Relaxed structures: InGa2N3

The amount of Mg in InGa2N3 was varied, by putting it in place of one Ga atom (site 2 of 4) in cells of 36 and 12 atoms. In each cell the atoms and the lattice relaxed.

InGa2N3 (P3m1), relaxed in PBEsol (VASP):
{"group": "P3m1", "cell": {"a": 3.293, "c": 16.226}, "sites": [["Ga", "1b", "1/3", "2/3", 0.681], ["Ga", "1b", "1/3", "2/3", 0.9959], ["Ga", "1c", "2/3", "1/3", 0.1533], ["Ga", "1c", "2/3", "1/3", 0.8384], ["In", "1b", "1/3", "2/3", 0.3245], ["In", "1c", "2/3", "1/3", 0.5098], ["N", "1b", "1/3", "2/3", 0.1159], ["N", "1b", "1/3", "2/3", 0.4562], ["N", "1b", "1/3", "2/3", 0.801], ["N", "1c", "2/3", "1/3", 0.2717], ["N", "1c", "2/3", "1/3", 0.6438], ["N", "1c", "2/3", "1/3", 0.9584]]}

Mg substituting for Ga (site 2 of 4) in InGa2N3 (P3m1), 8.33% Mg, spin-polarized, relaxed in PBEsol (VASP):
{"group": "P31m", "cell": {"a": 5.713, "c": 16.224}, "sites": [["Ga", "1a", 0, 0, 0.0063], ["Ga", "2b", "1/3", "2/3", 0.0048], ["Ga", "2b", "1/3", "2/3", 0.3199], ["Ga", "3c", 0, 0.6677, 0.848], ["Ga", "3c", 0, 0.6683, 0.1621], ["In", "1a", 0, 0, 0.6736], ["In", "2b", "1/3", "2/3", 0.6759], ["In", "3c", 0, 0.6634, 0.488], ["Mg", "1a", 0, 0, 0.3199], ["N", "1a", 0, 0, 0.1926], ["N", "1a", 0, 0, 0.5425], ["N", "1a", 0, 0, 0.8847], ["N", "2b", "1/3", "2/3", 0.1981], ["N", "2b", "1/3", "2/3", 0.5456], ["N", "2b", "1/3", "2/3", 0.8836], ["N", "3c", 0, 0.6486, 0.3576], ["N", "3c", 0, 0.6648, 0.0402], ["N", "3c", 0, 0.6684, 0.7288]]}

Mg substituting for Ga (site 2 of 4) in InGa2N3 (P3m1), 25% Mg, spin-polarized, relaxed in PBEsol (VASP):
12
Lattice="3.3038 0 0 -1.6519 2.8612 0 0 0 16.447" pbc="T T T"
N 0 1.907 1.921
Ga 1.652 0.954 2.495
N 1.652 0.954 4.432
In 0 1.907 5.306
N 0 1.907 7.42
In 1.652 0.954 8.357
N 1.652 0.954 10.437
Mg 0 1.907 11.241
N 0 1.907 13.321
Ga 1.652 0.954 13.851
N 1.652 0.954 15.846
Ga 0 1.907 16.391
